Relaxed structures: YSc2N3

In YSc2N3, one N atom in 12 (next to 3 Sc and 3 Y) was replaced by O or Ge. All runs used one cell of 24 atoms, in which the atoms and the lattice relaxed.

O substituting for N (next to 3 Sc and 3 Y) in YSc2N3 (P-3m1), 1 in 12, relaxed in PBEsol (Quantum ESPRESSO):
{"group": "P3m1", "cell": {"a": 6.493, "c": 7.953}, "sites": [["N", "1b", "1/3", "2/3", 0.8215], ["N", "1c", "2/3", "1/3", 0.4983], ["N", "3d", 0.1659, 0.3318, 0.4983], ["N", "3d", 0.3324, 0.1662, 0.8199], ["N", "3d", 0.5003, 0.0006, 0.181], ["O", "1a", 0, 0, 0.18], ["Sc", "1a", 0, 0, 0.6589], ["Sc", "1b", "1/3", "2/3", 0.3401], ["Sc", "3d", 0.0005, 0.5002, 0.6602], ["Sc", "3d", 0.3391, 0.1696, 0.3434], ["Y", "1c", "2/3", "1/3", 0.9998], ["Y", "3d", 0.1676, 0.3352, 0.9978]]}

Ge substituting for N (next to 3 Sc and 3 Y) in YSc2N3 (P-3m1), 1 in 12, relaxed in PBEsol (Quantum ESPRESSO):
{"group": "P3m1", "cell": {"a": 6.6, "c": 8.162}, "sites": [["Ge", "1a", 0, 0, 0.1859], ["N", "1b", "1/3", "2/3", 0.8109], ["N", "1c", "2/3", "1/3", 0.5046], ["N", "3d", 0.1683, 0.3365, 0.5061], ["N", "3d", 0.3365, 0.1683, 0.8172], ["N", "3d", 0.5, 0, 0.1825], ["Sc", "1a", 0, 0, 0.6555], ["Sc", "1b", "1/3", "2/3", 0.3354], ["Sc", "3d", 0.0021, 0.5011, 0.6591], ["Sc", "3d", 0.3572, 0.1786, 0.3547], ["Y", "1c", "2/3", "1/3", 0.0045], ["Y", "3d", 0.1735, 0.3471, 0.9815]]}
